Relaxed structures: Mg2SiO4

In Mg2SiO4, every Si atom was replaced by Ti or Ge. Each began in the structure of Mg2SiO4, and the atoms and the lattice relaxed within its symmetry.

Mg2SiO4 (Fd-3m), relaxed in AM05 (Quantum ESPRESSO):
{"group": "Fd-3m", "origin": 2, "cell": {"a": 8.104}, "sites": [["Mg", "16c", 0, 0, 0], ["O", "32e", 0.0057, 0.0057, 0.7443], ["Si", "8b", 0.125, 0.125, 0.625]]}

Mg2SiO4 (Fd-3m), relaxed in MS2 (VASP):
{"group": "Fd-3m", "origin": 2, "cell": {"a": 8.05}, "sites": [["Mg", "16c", 0, 0, 0], ["O", "32e", 0.0055, 0.0055, 0.7445], ["Si", "8b", 0.125, 0.125, 0.625]]}

Mg2TiO4 (Fd-3m), relaxed in AM05 (Quantum ESPRESSO):
{"group": "Fd-3m", "origin": 2, "cell": {"a": 8.404}, "sites": [["Mg", "16c", 0, 0, 0], ["O", "32e", 0.0014, 0.0014, 0.2486], ["Ti", "8b", 0.125, 0.125, 0.625]]}

Mg2TiO4 (Fd-3m), relaxed in MS2 (VASP):
{"group": "Fd-3m", "origin": 2, "cell": {"a": 8.385}, "sites": [["Mg", "16c", 0, 0, 0], ["O", "32e", 0.0026, 0.0026, 0.2474], ["Ti", "8b", 0.125, 0.125, 0.625]]}

Mg2GeO4 (Fd-3m), relaxed in AM05 (Quantum ESPRESSO):
{"group": "Fd-3m", "origin": 2, "cell": {"a": 8.29}, "sites": [["Ge", "8b", 0.125, 0.125, 0.625], ["Mg", "16c", 0, 0, 0], ["O", "32e", 0.0002, 0.0002, 0.7498]]}

Mg2GeO4 (Fd-3m), relaxed in MS2 (VASP):
{"group": "Fd-3m", "origin": 2, "cell": {"a": 8.273}, "sites": [["Ge", "8b", 0.125, 0.125, 0.625], ["Mg", "16c", 0, 0, 0], ["O", "32e", 0.0011, 0.0011, 0.2489]]}

Mg2TiO4 (Fd-3m), held on the lattice of Mg2SiO4, relaxed in AM05 (Quantum ESPRESSO):
{"group": "Fd-3m", "origin": 2, "cell": {"a": 8.104}, "sites": [["Mg", "16c", 0, 0, 0], ["O", "32e", 0.0031, 0.0031, 0.2469], ["Ti", "8b", 0.125, 0.125, 0.625]]}

Mg2TiO4 (Fd-3m), held on the lattice of Mg2SiO4, relaxed in MS2 (VASP):
{"group": "Fd-3m", "origin": 2, "cell": {"a": 8.05}, "sites": [["Mg", "16c", 0, 0, 0], ["O", "32e", 0.0043, 0.0043, 0.2457], ["Ti", "8b", 0.125, 0.125, 0.625]]}
